Relaxed structures: Sn2AsBr

Hydrostatic pressure was applied to Sn2AsBr. The atoms and the lattice relaxed at each pressure.

Sn2AsBr (Amm2), unstable to distortion according to a learned potential, relaxed in rVV10 (Quantum ESPRESSO):
{"group": "Amm2", "cell": {"a": 4.327, "b": 4.385, "c": 12.319}, "sites": [["As", "2b", 0.5, 0, 0.3524], ["Br", "2a", 0, 0, 0.6257], ["Sn", "2a", 0, 0, 0.8852], ["Sn", "2b", 0.5, 0, 0.1368]]}

Sn2AsBr (Amm2), at 0.5 GPa, relaxed in rVV10 (Quantum ESPRESSO):
{"group": "Amm2", "cell": {"a": 4.307, "b": 4.376, "c": 12.191}, "sites": [["As", "2b", 0.5, 0, 0.3529], ["Br", "2a", 0, 0, 0.6261], ["Sn", "2a", 0, 0, 0.886], ["Sn", "2b", 0.5, 0, 0.1351]]}

Sn2AsBr (Amm2), at 1 GPa, relaxed in rVV10 (Quantum ESPRESSO):
{"group": "Amm2", "cell": {"a": 4.29, "b": 4.367, "c": 12.088}, "sites": [["As", "2b", 0.5, 0, 0.3533], ["Br", "2a", 0, 0, 0.6264], ["Sn", "2a", 0, 0, 0.8866], ["Sn", "2b", 0.5, 0, 0.1337]]}

Sn2AsBr (Amm2), at 1.5 GPa, relaxed in rVV10 (Quantum ESPRESSO):
{"group": "Amm2", "cell": {"a": 4.272, "b": 4.358, "c": 11.996}, "sites": [["As", "2b", 0.5, 0, 0.3537], ["Br", "2a", 0, 0, 0.6267], ["Sn", "2a", 0, 0, 0.8873], ["Sn", "2b", 0.5, 0, 0.1324]]}

Sn2AsBr (Amm2), at 2 GPa, relaxed in rVV10 (Quantum ESPRESSO):
{"group": "Amm2", "cell": {"a": 4.253, "b": 4.349, "c": 11.909}, "sites": [["As", "2b", 0.5, 0, 0.354], ["Br", "2a", 0, 0, 0.627], ["Sn", "2a", 0, 0, 0.888], ["Sn", "2b", 0.5, 0, 0.1311]]}
